Relaxed structures: Mn2FeCo

In Mn2FeCo, one Fe atom in 8 was replaced by Al, Cr or Cu. All runs used one cell of 32 atoms, in which the atoms and the lattice relaxed.

Mn2FeCo (Pmm2), relaxed in r2SCAN:
{"group": "Pmm2", "cell": {"a": 2.441, "b": 3.883, "c": 4.262}, "sites": [["Co", "1d", 0.5, 0.5, 0.1702], ["Fe", "1a", 0, 0, 0.3313], ["Mn", "1b", 0, 0.5, 0.6598], ["Mn", "1c", 0.5, 0, 0.8387]]}

Mn2FeCo (Pmm2), relaxed in HSE06:
{"group": "Pmm2", "cell": {"a": 2.422, "b": 3.84, "c": 4.235}, "sites": [["Co", "1d", 0.5, 0.5, 0.1708], ["Fe", "1a", 0, 0, 0.3332], ["Mn", "1b", 0, 0.5, 0.6585], ["Mn", "1c", 0.5, 0, 0.8375]]}

Al substituting for Fe in Mn2FeCo (Pmm2), 1 in 8, relaxed in r2SCAN:
{"group": "Imm2", "cell": {"a": 7.805, "b": 9.765, "c": 8.579}, "sites": [["Al", "2a", 0, 0, 0.6672], ["Co", "8e", 0.2462, 0.3736, 0.0841], ["Co", "8e", 0.2499, 0.1253, 0.0857], ["Fe", "2a", 0, 0, 0.1668], ["Fe", "2b", 0, 0.5, 0.1644], ["Fe", "2b", 0, 0.5, 0.6656], ["Fe", "4d", 0, 0.2484, 0.1662], ["Fe", "4d", 0, 0.2541, 0.6661], ["Mn", "4c", 0.2356, 0.5, 0.335], ["Mn", "4c", 0.249, 0.5, 0.8303], ["Mn", "4d", 0, 0.1257, 0.9247], ["Mn", "4d", 0, 0.128, 0.4111], ["Mn", "4d", 0, 0.3747, 0.9176], ["Mn", "4d", 0, 0.3751, 0.4204], ["Mn", "8e", 0.2478, 0.2494, 0.8285]]}

Al substituting for Fe in Mn2FeCo (Pmm2), 1 in 8, relaxed in PBEsol:
{"group": "Imm2", "cell": {"a": 7.788, "b": 9.754, "c": 8.546}, "sites": [["Al", "2a", 0, 0, 0.6666], ["Co", "8e", 0.246, 0.3735, 0.084], ["Co", "8e", 0.25, 0.3747, 0.5856], ["Fe", "2a", 0, 0, 0.1666], ["Fe", "2b", 0, 0.5, 0.1646], ["Fe", "2b", 0, 0.5, 0.6657], ["Fe", "4d", 0, 0.2484, 0.1661], ["Fe", "4d", 0, 0.2542, 0.6663], ["Mn", "4c", 0.2372, 0.5, 0.3352], ["Mn", "4c", 0.2493, 0.5, 0.8307], ["Mn", "4d", 0, 0.1258, 0.9243], ["Mn", "4d", 0, 0.128, 0.4108], ["Mn", "4d", 0, 0.3748, 0.9173], ["Mn", "4d", 0, 0.3752, 0.4201], ["Mn", "8e", 0.2484, 0.2493, 0.8291]]}

Al substituting for Fe in Mn2FeCo (Pmm2), 1 in 8, relaxed in HSE06:
{"group": "Imm2", "cell": {"a": 7.747, "b": 9.639, "c": 8.561}, "sites": [["Al", "2a", 0, 0, 0.6707], ["Co", "8e", 0.248, 0.3735, 0.084], ["Co", "8e", 0.2497, 0.1243, 0.0848], ["Fe", "2a", 0, 0, 0.1765], ["Fe", "2b", 0, 0.5, 0.1634], ["Fe", "2b", 0, 0.5, 0.6663], ["Fe", "4d", 0, 0.2471, 0.1669], ["Fe", "4d", 0, 0.2538, 0.6656], ["Mn", "4c", 0.2259, 0.5, 0.3334], ["Mn", "4c", 0.2377, 0.5, 0.8293], ["Mn", "4d", 0, 0.1242, 0.9265], ["Mn", "4d", 0, 0.1293, 0.4124], ["Mn", "4d", 0, 0.372, 0.9179], ["Mn", "4d", 0, 0.3733, 0.4196], ["Mn", "8e", 0.2466, 0.2499, 0.8261]]}

Cr substituting for Fe in Mn2FeCo (Pmm2), 1 in 8, relaxed in r2SCAN:
{"group": "Imm2", "cell": {"a": 7.789, "b": 9.77, "c": 8.534}, "sites": [["Co", "8e", 0.2491, 0.3744, 0.0842], ["Co", "8e", 0.2496, 0.3747, 0.5854], ["Cr", "2a", 0, 0, 0.6679], ["Fe", "2a", 0, 0, 0.165], ["Fe", "2b", 0, 0.5, 0.1657], ["Fe", "2b", 0, 0.5, 0.6656], ["Fe", "4d", 0, 0.2492, 0.1664], ["Fe", "4d", 0, 0.2509, 0.666], ["Mn", "4c", 0.2468, 0.5, 0.3312], ["Mn", "4c", 0.2491, 0, 0.3302], ["Mn", "4d", 0, 0.1253, 0.4166], ["Mn", "4d", 0, 0.1263, 0.921], ["Mn", "4d", 0, 0.374, 0.4195], ["Mn", "4d", 0, 0.3753, 0.9185], ["Mn", "8e", 0.2489, 0.2489, 0.8297]]}

Cr substituting for Fe in Mn2FeCo (Pmm2), 1 in 8, relaxed in PBEsol:
{"group": "Imm2", "cell": {"a": 7.773, "b": 9.753, "c": 8.507}, "sites": [["Co", "8e", 0.2493, 0.3745, 0.0842], ["Co", "8e", 0.2497, 0.3748, 0.5852], ["Cr", "2a", 0, 0, 0.6673], ["Fe", "2a", 0, 0, 0.1652], ["Fe", "2b", 0, 0.5, 0.1656], ["Fe", "2b", 0, 0.5, 0.6658], ["Fe", "4d", 0, 0.2493, 0.1663], ["Fe", "4d", 0, 0.251, 0.6661], ["Mn", "4c", 0.2471, 0.5, 0.3314], ["Mn", "4c", 0.2492, 0, 0.3304], ["Mn", "4d", 0, 0.1254, 0.4165], ["Mn", "4d", 0, 0.1261, 0.9205], ["Mn", "4d", 0, 0.3742, 0.4192], ["Mn", "4d", 0, 0.3753, 0.9184], ["Mn", "8e", 0.2491, 0.2492, 0.8301]]}

Cr substituting for Fe in Mn2FeCo (Pmm2), 1 in 8, relaxed in HSE06:
{"group": "Imm2", "cell": {"a": 7.697, "b": 9.7, "c": 8.484}, "sites": [["Co", "8e", 0.2487, 0.3746, 0.586], ["Co", "8e", 0.2496, 0.3745, 0.0843], ["Cr", "2a", 0, 0, 0.6701], ["Fe", "2a", 0, 0, 0.1657], ["Fe", "2b", 0, 0.5, 0.1671], ["Fe", "2b", 0, 0.5, 0.6665], ["Fe", "4d", 0, 0.2488, 0.167], ["Fe", "4d", 0, 0.2511, 0.6662], ["Mn", "4c", 0.2481, 0, 0.3296], ["Mn", "4c", 0.249, 0.5, 0.3305], ["Mn", "4d", 0, 0.1251, 0.4152], ["Mn", "4d", 0, 0.1269, 0.9211], ["Mn", "4d", 0, 0.3731, 0.4185], ["Mn", "4d", 0, 0.3748, 0.9172], ["Mn", "8e", 0.2485, 0.2485, 0.8297]]}

Cu substituting for Fe in Mn2FeCo (Pmm2), 1 in 8, relaxed in r2SCAN:
{"group": "Imm2", "cell": {"a": 7.777, "b": 9.769, "c": 8.551}, "sites": [["Co", "8e", 0.2475, 0.3744, 0.0845], ["Co", "8e", 0.2496, 0.1251, 0.0856], ["Cu", "2a", 0, 0, 0.6669], ["Fe", "2a", 0, 0, 0.1669], ["Fe", "2b", 0, 0.5, 0.164], ["Fe", "2b", 0, 0.5, 0.6651], ["Fe", "4d", 0, 0.2498, 0.1655], ["Fe", "4d", 0, 0.2522, 0.6652], ["Mn", "4c", 0.2409, 0.5, 0.3326], ["Mn", "4c", 0.2484, 0.5, 0.8307], ["Mn", "4d", 0, 0.124, 0.9222], ["Mn", "4d", 0, 0.1272, 0.4164], ["Mn", "4d", 0, 0.3746, 0.9185], ["Mn", "4d", 0, 0.376, 0.4197], ["Mn", "8e", 0.2495, 0.25, 0.8288]]}

Cu substituting for Fe in Mn2FeCo (Pmm2), 1 in 8, relaxed in PBEsol:
{"group": "Imm2", "cell": {"a": 7.763, "b": 9.751, "c": 8.521}, "sites": [["Co", "8e", 0.2473, 0.3743, 0.0843], ["Co", "8e", 0.2497, 0.1251, 0.0854], ["Cu", "2a", 0, 0, "2/3"], ["Fe", "2a", 0, 0, 0.1666], ["Fe", "2b", 0, 0.5, 0.1643], ["Fe", "2b", 0, 0.5, 0.6654], ["Fe", "4d", 0, 0.2497, 0.1658], ["Fe", "4d", 0, 0.2522, 0.6654], ["Mn", "4c", 0.242, 0.5, 0.3328], ["Mn", "4c", 0.2489, 0.5, 0.831], ["Mn", "4d", 0, 0.1242, 0.9219], ["Mn", "4d", 0, 0.127, 0.4158], ["Mn", "4d", 0, 0.3747, 0.9183], ["Mn", "4d", 0, 0.376, 0.4196], ["Mn", "8e", 0.2496, 0.2499, 0.8293]]}

Cu substituting for Fe in Mn2FeCo (Pmm2), 1 in 8, relaxed in HSE06:
{"group": "Imm2", "cell": {"a": 7.694, "b": 9.689, "c": 8.512}, "sites": [["Co", "8e", 0.248, 0.3741, 0.0843], ["Co", "8e", 0.2493, 0.1248, 0.0855], ["Cu", "2a", 0, 0, 0.6688], ["Fe", "2a", 0, 0, 0.1706], ["Fe", "2b", 0, 0.5, 0.1633], ["Fe", "2b", 0, 0.5, 0.6662], ["Fe", "4d", 0, 0.2501, 0.1648], ["Fe", "4d", 0, 0.2528, 0.6655], ["Mn", "4c", 0.2366, 0.5, 0.3328], ["Mn", "4c", 0.2459, 0.5, 0.8302], ["Mn", "4d", 0, 0.1237, 0.9229], ["Mn", "4d", 0, 0.1287, 0.418], ["Mn", "4d", 0, 0.3744, 0.9186], ["Mn", "4d", 0, 0.3759, 0.4186], ["Mn", "8e", 0.2484, 0.2502, 0.8273]]}
